Relaxed structures: CsCl

The outermost plane of Cs on both faces of a (001) film of CsCl was replaced by Rb, Ag or Tl. The film has 8 atoms in its cell. They relaxed, at the in-plane lattice that an earlier step gave it.

A (001) film of CsCl, about 14 Å thick, relaxed in PBEsol (GPAW):
8
Lattice="4.8793 0 0 0 4.8793 0 0 0 23.3502" pbc="T T F"
Cl 0 0 6.542
Cs 2.44 2.44 6.521
Cl 2.44 2.44 9.926
Cs 0 0 9.954
Cl 0 0 13.424
Cs 2.44 2.44 13.396
Cs 0 0 16.829
Cl 2.44 2.44 16.808

A (001) film of CsCl, about 14 Å thick, with Rb for the outermost Cs, relaxed in PBEsol (GPAW):
8
Lattice="4.8793 0 0 0 4.8793 0 0 0 23.3085" pbc="T T F"
Cl 0 0 6.584
Rb 2.44 2.44 6.641
Cs 0 0 9.947
Cl 2.44 2.44 9.874
Cl 0 0 13.435
Cs 2.44 2.44 13.362
Rb 0 0 16.668
Cl 2.44 2.44 16.724

A (001) film of CsCl, about 14 Å thick, with Ag for the outermost Cs, relaxed in PBEsol (GPAW):
8
Lattice="4.8793 0 0 0 4.8793 0 0 0 23.3085" pbc="T T F"
Cl 0 0 6.851
Ag 2.44 2.44 7.273
Cl 2.44 2.44 9.744
Cs 0 0 9.946
Cs 2.44 2.44 13.363
Cl 0 0 13.564
Ag 0 0 16.035
Cl 2.44 2.44 16.457

A (001) film of CsCl, about 14 Å thick, with Tl for the outermost Cs, relaxed in PBEsol (GPAW):
8
Lattice="4.8793 0 0 0 4.8793 0 0 0 23.3085" pbc="T T F"
Cl 0 0 6.756
Tl 2.44 2.44 6.778
Cl 2.44 2.44 9.785
Cs 0 0 9.967
Cs 2.44 2.44 13.342
Cl 0 0 13.523
Tl 0 0 16.53
Cl 2.44 2.44 16.552
